Relaxed structures: CuZnAs

Films of CuZnAs with (110) faces were cut to different thicknesses. Each has the bulk's composition, and bare surfaces. Indices refer to the conventional cell of the ordered crystal (F-43m). The in-plane lattice was held at the bulk's, and all atoms relaxed.

CuZnAs (F-43m), relaxed in r2SCAN:
{"group": "F-43m", "cell": {"a": 5.76}, "sites": [["As", "4d", 0.25, 0.25, 0.75], ["Cu", "4a", 0, 0, 0], ["Zn", "4c", 0.25, 0.25, 0.25]]}

CuZnAs (F-43m), relaxed in PBEsol:
{"group": "F-43m", "cell": {"a": 5.734}, "sites": [["As", "4d", 0.25, 0.25, 0.75], ["Cu", "4a", 0, 0, 0], ["Zn", "4c", 0.25, 0.25, 0.25]]}

CuZnAs (F-43m), relaxed in r2SCAN+rVV10:
{"group": "F-43m", "cell": {"a": 5.736}, "sites": [["As", "4d", 0.25, 0.25, 0.75], ["Cu", "4a", 0, 0, 0], ["Zn", "4c", 0.25, 0.25, 0.25]]}

The (110) surface of CuZnAs (F-43m), 4.1 Å film, relaxed in r2SCAN:
6
Lattice="5.7597 0 0 0 4.0727 0 0 0 15.0275" pbc="T T F"
As 1.943 0 6.147
Zn 0.674 2.036 6.889
Cu 3.142 2.036 7.001
Cu 0.263 0 8.027
Zn 3.554 0 8.139
As 4.823 2.036 8.88

The (110) surface of CuZnAs (F-43m), 4.1 Å film, relaxed in PBEsol:
6
Lattice="5.7337 0 0 0 4.0543 0 0 0 15.0275" pbc="T T F"
As 1.947 0 6.143
Zn 0.657 2.027 6.868
Cu 3.13 2.027 7.015
Cu 0.263 0 8.013
Zn 3.523 0 8.16
As 4.814 2.027 8.885

The (110) surface of CuZnAs (F-43m), 4.1 Å film, relaxed in r2SCAN+rVV10:
6
Lattice="5.7363 0 0 0 4.0562 0 0 0 15.0275" pbc="T T F"
As 1.939 0 6.144
Zn 0.661 2.028 6.875
Cu 3.136 2.028 6.997
Cu 0.268 0 8.03
Zn 3.529 0 8.153
As 4.807 2.028 8.884

The (110) surface of CuZnAs (F-43m), 6.1 Å film, relaxed in r2SCAN:
9
Lattice="5.7597 0 0 0 4.0727 0 0 0 17.0549" pbc="T T F"
As 1.538 0 6.301
Cu 2.757 2.036 6.56
Zn 4.111 0 6.838
Cu 0.25 0 8.527
Zn 1.451 2.036 8.527
As 4.526 2.036 8.527
Zn 4.111 0 10.217
Cu 2.757 2.036 10.495
As 1.538 0 10.754

The (110) surface of CuZnAs (F-43m), 6.1 Å film, relaxed in PBEsol:
9
Lattice="5.7337 0 0 0 4.0543 0 0 0 17.0549" pbc="T T F"
As 1.507 0 6.323
Cu 2.755 2.027 6.57
Zn 4.132 0 6.802
Cu 0.232 0 8.527
Zn 1.443 2.027 8.527
As 4.471 2.027 8.527
Zn 4.132 0 10.253
Cu 2.755 2.027 10.485
As 1.507 0 10.732

The (110) surface of CuZnAs (F-43m), 6.1 Å film, relaxed in r2SCAN+rVV10:
9
Lattice="5.7363 0 0 0 4.0562 0 0 0 17.0549" pbc="T T F"
As 1.513 0 6.31
Cu 2.751 2.028 6.569
Zn 4.121 0 6.816
Cu 0.243 0 8.527
Zn 1.444 2.028 8.527
As 4.488 2.028 8.527
Zn 4.121 0 10.239
Cu 2.751 2.028 10.486
As 1.513 0 10.744

The (110) surface of CuZnAs (F-43m), 8.1 Å film, relaxed in r2SCAN:
12
Lattice="5.7597 0 0 0 4.0727 0 0 0 19.0824" pbc="T T F"
As 1.396 0 6.496
Cu 2.848 2.036 6.527
Zn 4.453 0 6.581
Zn 1.312 2.036 8.34
As 4.381 2.036 8.425
Cu 0.009 0 8.752
Cu 2.889 2.036 10.331
As 1.502 0 10.658
Zn 4.192 0 10.743
Zn 1.573 2.036 12.501
Cu 5.727 0 12.555
As 4.276 2.036 12.586

The (110) surface of CuZnAs (F-43m), 8.1 Å film, relaxed in PBEsol:
12
Lattice="5.7337 0 0 0 4.0543 0 0 0 19.0824" pbc="T T F"
As 1.386 0 6.516
Cu 2.821 2.027 6.541
Zn 4.402 0 6.572
Zn 1.343 2.027 8.404
As 4.36 2.027 8.435
Cu 0.021 0 8.716
Cu 2.888 2.027 10.367
As 1.494 0 10.647
Zn 4.21 0 10.678
Cu 5.688 0 12.541
Zn 1.536 2.027 12.51
As 4.253 2.027 12.567

The (110) surface of CuZnAs (F-43m), 8.1 Å film, relaxed in r2SCAN+rVV10:
12
Lattice="5.7363 0 0 0 4.0562 0 0 0 19.0824" pbc="T T F"
As 1.386 0 6.504
Cu 2.832 2.028 6.53
Zn 4.431 0 6.58
Zn 1.32 2.028 8.36
As 4.36 2.028 8.428
Cu 0.011 0 8.744
Cu 2.879 2.028 10.338
As 1.492 0 10.654
Zn 4.189 0 10.723
Zn 1.563 2.028 12.503
Cu 5.7 0 12.553
As 4.254 2.028 12.579

The (110) surface of CuZnAs (F-43m), 10.1 Å film, relaxed in r2SCAN:
15
Lattice="5.7597 0 0 0 4.0727 0 0 0 21.1099" pbc="T T F"
As 1.44 0 6.216
Cu 2.574 2.036 6.528
Zn 3.868 0 6.967
Cu 0.192 0 8.361
As 4.473 2.036 8.473
Zn 1.493 2.036 8.655
As 1.598 0 10.555
Zn 4.65 0 10.555
Cu 3.109 2.036 10.555
Zn 1.493 2.036 12.455
As 4.473 2.036 12.637
Cu 0.192 0 12.749
Zn 3.868 0 14.143
Cu 2.574 2.036 14.582
As 1.44 0 14.894

The (110) surface of CuZnAs (F-43m), 10.1 Å film, relaxed in PBEsol:
15
Lattice="5.7337 0 0 0 4.0543 0 0 0 21.1099" pbc="T T F"
As 1.384 0 6.42
Zn 4.288 0 6.576
Cu 2.754 2.027 6.576
Zn 1.41 2.027 8.528
As 4.348 2.027 8.506
Cu 0.075 0 8.558
As 1.496 0 10.555
Zn 4.348 0 10.555
Cu 2.905 2.027 10.555
Cu 0.075 0 12.552
Zn 1.41 2.027 12.582
As 4.348 2.027 12.604
Zn 4.288 0 14.534
Cu 2.754 2.027 14.533
As 1.384 0 14.69

The (110) surface of CuZnAs (F-43m), 10.1 Å film, relaxed in r2SCAN+rVV10:
15
Lattice="5.7363 0 0 0 4.0562 0 0 0 21.1099" pbc="T T F"
As 1.422 0 6.247
Cu 2.584 2.028 6.542
Zn 3.889 0 6.939
Cu 0.184 0 8.395
As 4.444 2.028 8.481
Zn 1.488 2.028 8.647
As 1.583 0 10.555
Zn 4.6 0 10.555
Cu 3.079 2.028 10.555
Zn 1.488 2.028 12.462
As 4.444 2.028 12.629
Cu 0.184 0 12.715
Zn 3.889 0 14.17
Cu 2.584 2.028 14.568
As 1.422 0 14.863
